Crystal record: Hf3RhCo2 (P4/mmm)

The starting structure is a calculated one from the Alexandria database (agm003439567).

r2SCAN: meta-GGA DFT (our DFT code), gave the structure
HSE06: hybrid DFT (our DFT code), at the r2SCAN geometry
PBEsol: plane-wave DFT (our DFT code), relaxed for itself
SevenNet-l3i5: machine-learned potential, relaxed for itself

Computing times, on virtual CPUs of a shared AMD EPYC server
Method | k-points | One run
r2SCAN (our DFT code) | 12×12×4 | 1.7 min on 1 CPU
r2SCAN (VASP) | 12×12×4 | not given
PBEsol (our DFT code) | 12×12×4 | 69 s on 1 CPU
HSE06 (our DFT code) | 11×11×4 | 50 s on 16 CPUs
SevenNet-l3i5 | n/a | under 1 s on 1 CPU
PBEsol+DMFT (w2dynamics) | 12×12×4 | not given
One run is the wall time to compute the 6-atom cell from scratch, at fixed geometry with those k-points, plus any analysis of its bands, orbitals and charges, which differs between methods. DMFT's k-points and times are for primitive cells, which can have fewer atoms, and one run covers its bands and all the iterations of its loop.

r2SCAN tends to overstate a metal's moments. HSE06 tends to make a metal's bands too wide and its moments too large, so a GGA is often nearer to measurement. The density of states is a broadened average over interpolated bands, and can be 20% or more from the value at the Fermi level itself. The spins were started parallel, and another order may lie lower.

The crystal is tetragonal (P4/mmm). Its primitive cell in extended XYZ format, in Å:
6
Lattice="3.2085 0 0 0 3.2085 0 0 0 9.5465" pbc="T T T"
Co 1.604 1.604 1.593
Co 1.604 1.604 7.953
Rh 1.604 1.604 4.773
Hf 0 0 0
Hf 0 0 3.13
Hf 0 0 6.417

Property | r2SCAN | HSE06 | PBEsol | SevenNet-l3i5
Formation energy (eV/atom) | −0.582 | n/a | −0.526 | −0.565
Spin moment per atom (μB) | 0.41 | 0.46 | 0.10 | n/a
Volume per atom (Å³) | 16.38 | n/a | 15.66 | 16.35
Bulk modulus (GPa) | n/a | n/a | 167 | 167
Density of states at E_F (states/eV per atom) | 0.55 | 0.41 | 0.99 | n/a
Highest phonon at Γ (cm⁻¹) | n/a | n/a | 167 | 154

It has no band gap in r2SCAN. It has none in HSE06 either. Dynamical mean-field theory (PBEsol+DMFT in w2dynamics; U = 7.3 eV and J = 0.88 eV on Co d; U = 4.5 eV and J = 0.67 eV on Rh d) describes the paramagnet at 600 K. Such results depend on U and J. The paramagnet is a Fermi liquid. It has a mass enhancement of 1.6 and no large unscreened d moment.

At 0 K, PBEsol finds no imaginary vibration at the zone centre, though SevenNet-l3i5 finds it unstable, with imaginary vibration in a supercell of 24 atoms (down to 78i cm⁻¹).